Relaxed structures: TiSnSe4

The amount of Te in TiSnSe4 was varied, by putting it in place of one Se atom (next to 2 Sn and 1 Ti) in cells of 24 and 12 atoms. In each cell the atoms and the lattice relaxed.

TiSnSe4 (P2/c), relaxed in rVV10 (our DFT code):
{"group": "P2/c", "cell": {"a": 5.988, "b": 7.717, "c": 6.518, "beta": 90.83}, "sites": [["Se", "4g", 0.2592, 0.3892, 0.5718], ["Se", "4g", 0.26, 0.1453, 0.0964], ["Sn", "2e", 0, 0.1179, 0.75], ["Ti", "2e", 0, 0.4012, 0.25]]}

TiSnSe4 (P2/c), relaxed in LDA (VASP):
{"group": "P2/c", "cell": {"a": 5.755, "b": 7.457, "c": 6.308, "beta": 90.4}, "sites": [["Se", "4g", 0.2645, 0.1453, 0.0977], ["Se", "4g", 0.2686, 0.3906, 0.5697], ["Sn", "2e", 0, 0.1227, 0.75], ["Ti", "2e", 0, 0.4003, 0.25]]}

TiSnSe4 (P2/c), relaxed in HSE06+D3(BJ) (our DFT code):
{"group": "P2/c", "cell": {"a": 5.945, "b": 7.366, "c": 6.29, "beta": 90.64}, "sites": [["Se", "4g", 0.2555, 0.1384, 0.0929], ["Se", "4g", 0.2613, 0.3894, 0.5722], ["Sn", "2e", 0, 0.1242, 0.75], ["Ti", "2e", 0, 0.3982, 0.25]]}

Te substituting for Se (next to 2 Sn and 1 Ti) in TiSnSe4 (P2/c), 6.25% Te, relaxed in r2SCAN+D3(BJ) (our DFT code):
24
Lattice="-6.1323 0.0152 -6.3754 6.2184 0.0139 -6.4542 6.177 -7.545 -0.0221" pbc="T T T"
Sn 0.09 -0.898 -11.237
Se 4.732 -6.462 -10.254
Se 4.728 -2.885 -10.128
Se 1.599 -4.586 -9.181
Se 1.584 -1.032 -9.037
Sn 6.226 -6.62 -8.075
Ti 6.139 -3.058 -8.014
Ti 0.094 -2.995 -8.011
Se -1.468 -1.047 -6.992
Se 4.696 -1.049 -7.037
Se 4.635 -4.659 -6.899
Se -1.499 -4.596 -6.869
Se 1.591 -2.943 -5.969
Se 7.717 -2.922 -5.973
Se 7.721 -6.454 -5.902
Se 1.566 -6.467 -5.78
Ti 0.062 -4.527 -4.798
Ti 6.17 -4.546 -4.82
Sn 0.021 -0.854 -4.833
Se 4.66 -6.467 -3.804
Se 4.673 -2.902 -3.703
Se 1.543 -4.604 -2.717
Te 1.741 -1.035 -2.601
Sn 6.14 -6.581 -1.586

Te substituting for Se (next to 2 Sn and 1 Ti) in TiSnSe4 (P2/c), 6.25% Te, relaxed in rVV10 (our DFT code):
24
Lattice="-5.9505 0.0286 -6.5053 6.0293 0.0069 -6.5811 6.004 -7.8099 -0.017" pbc="T T T"
Sn 0.077 -0.907 -11.46
Se 4.511 -6.641 -10.486
Se 4.547 -3.009 -10.308
Se 1.619 -4.72 -9.372
Se 1.613 -1.107 -9.187
Sn 6.058 -6.864 -8.246
Ti 5.96 -3.199 -8.151
Ti 0.102 -3.104 -8.161
Se -1.512 -1.124 -7.176
Se 4.49 -1.144 -7.215
Se 4.449 -4.816 -7.024
Se -1.507 -4.729 -6.999
Se 1.595 -3.061 -6.096
Se 7.541 -3.037 -6.093
Se 7.567 -6.634 -5.99
Se 1.597 -6.641 -5.861
Ti 0.064 -4.668 -4.895
Ti 6.011 -4.712 -4.905
Sn -0.018 -0.836 -4.926
Se 4.437 -6.627 -3.895
Se 4.495 -3.029 -3.773
Se 1.562 -4.747 -2.779
Te 1.774 -1.114 -2.633
Sn 5.96 -6.822 -1.61

Te substituting for Se (next to 2 Sn and 1 Ti) in TiSnSe4 (P2/c), 6.25% Te, relaxed in HSE06+D3(BJ) (our DFT code):
24
Lattice="-5.9322 0.014 -6.2901 6.0003 0.0169 -6.3533 5.9653 -7.4055 -0.0131" pbc="T T T"
Sn 0.078 -0.899 -11.076
Se 4.519 -6.345 -10.105
Se 4.485 -2.853 -9.962
Se 1.596 -4.49 -9.05
Se 1.566 -1.002 -8.899
Sn 6.005 -6.468 -7.946
Ti 5.933 -2.989 -7.89
Ti 0.079 -2.934 -7.904
Se -1.47 -1.019 -6.895
Se 4.474 -1.027 -6.924
Se 4.41 -4.553 -6.783
Se -1.526 -4.486 -6.759
Se 1.593 -2.901 -5.889
Se 7.519 -2.883 -5.884
Se 7.501 -6.346 -5.8
Se 1.548 -6.356 -5.698
Sn 0.014 -0.871 -4.761
Ti 5.964 -4.47 -4.745
Ti 0.053 -4.447 -4.727
Se 4.442 -6.357 -3.755
Se 4.449 -2.867 -3.636
Se 1.556 -4.498 -2.688
Te 1.709 -0.997 -2.551
Sn 5.902 -6.438 -1.553

Te substituting for Se (next to 2 Sn and 1 Ti) in TiSnSe4 (P2/c), 6.25% Te, relaxed in LDA (CP2K):
24
Lattice="-5.8039 0.0283 -6.339 5.8131 0.0038 -6.3479 5.8244 -7.5193 0.0147" pbc="T T T"
Sn 0.016 -0.899 -11.105
Se 4.318 -6.41 -10.133
Se 4.317 -2.905 -9.951
Se 1.554 -4.538 -9.093
Se 1.52 -1.055 -8.902
Sn 5.826 -6.58 -7.953
Ti 5.756 -3.074 -7.882
Ti 0.038 -2.977 -7.93
Se -1.506 -1.069 -6.951
Se 4.324 -1.09 -6.962
Se 4.24 -4.626 -6.769
Se -1.544 -4.54 -6.772
Se 1.548 -2.944 -5.917
Se 7.319 -2.934 -5.875
Se 7.32 -6.405 -5.771
Se 1.53 -6.4 -5.678
Ti 0.03 -4.503 -4.758
Sn -0.019 -0.858 -4.777
Ti 5.799 -4.554 -4.741
Se 4.288 -6.411 -3.749
Se 4.296 -2.926 -3.617
Se 1.539 -4.567 -2.707
Te 1.715 -1.057 -2.541
Sn 5.777 -6.525 -1.53

Te substituting for Se (next to 2 Sn and 1 Ti) in TiSnSe4 (P2/c), 12.5% Te, relaxed in r2SCAN+D3(BJ) (our DFT code):
12
Lattice="-6.189 -0.0015 0.0329 0.0357 0.0288 -6.4423 -0.0011 -7.6025 0.0344" pbc="T T T"
Se -4.656 -2.966 -5.942
Se -4.652 -6.474 -5.802
Ti 0.006 -4.57 -4.788
Sn -6.145 -0.865 -4.838
Se -1.507 -6.507 -3.793
Se -1.486 -2.901 -3.676
Se -4.658 -4.619 -2.715
Te -4.448 -1.045 -2.576
Sn -0.036 -6.633 -1.574
Ti -0.053 -3.097 -1.562
Se -1.511 -1.076 -0.58
Se -1.592 -4.696 -0.437

Te substituting for Se (next to 2 Sn and 1 Ti) in TiSnSe4 (P2/c), 12.5% Te, relaxed in rVV10 (our DFT code):
12
Lattice="-6.023 0.0069 0.0365 0.0378 0.0323 -6.5637 0.0093 -7.8582 0.0381" pbc="T T T"
Se -4.473 -3.07 -6.056
Se -4.451 -6.647 -5.877
Sn 0.002 -0.847 -4.954
Ti -5.987 -4.706 -4.838
Se -1.551 -6.657 -3.888
Se -1.473 -3.025 -3.73
Se -4.459 -4.755 -2.771
Te -4.25 -1.119 -2.602
Sn -0.02 -6.86 -1.613
Ti -0.037 -3.232 -1.568
Se -1.539 -1.164 -0.639
Se -1.595 -4.84 -0.434

Te substituting for Se (next to 2 Sn and 1 Ti) in TiSnSe4 (P2/c), 12.5% Te, relaxed in LDA (VASP):
12
Lattice="-5.7901 0.0054 -0.0022 -0.0026 0.0373 -6.3465 0.0076 -7.5924 0.044" pbc="T T T"
Se -4.292 -2.965 -5.883
Se -4.279 -6.422 -5.693
Sn -0.021 -0.854 -4.786
Ti -0.012 -4.57 -4.739
Se -1.538 -6.434 -3.758
Se -1.491 -2.922 -3.593
Se -4.255 -4.583 -2.728
Te -4.073 -1.09 -2.529
Sn -0.021 -6.58 -1.549
Ti -0.046 -3.119 -1.529
Se -1.497 -1.113 -0.634
Se -1.605 -4.655 -0.404

Te substituting for Se (next to 2 Sn and 1 Ti) in TiSnSe4 (P2/c), 12.5% Te, relaxed in HSE06+D3(BJ) (our DFT code):
12
Lattice="-6.0104 -0.0068 0.0307 0.0329 0.0314 -6.3457 -0.0075 -7.4448 0.0376" pbc="T T T"
Se -4.447 -2.932 -5.863
Se -4.483 -6.362 -5.716
Sn -5.962 -0.882 -4.768
Ti 0.012 -4.472 -4.714
Se -1.508 -6.381 -3.755
Se -1.511 -2.869 -3.61
Se -4.463 -4.506 -2.686
Te -4.3 -0.998 -2.524
Sn -0.078 -6.47 -1.539
Ti -0.034 -3.021 -1.543
Se -1.518 -1.056 -0.559
Se -1.608 -4.566 -0.418
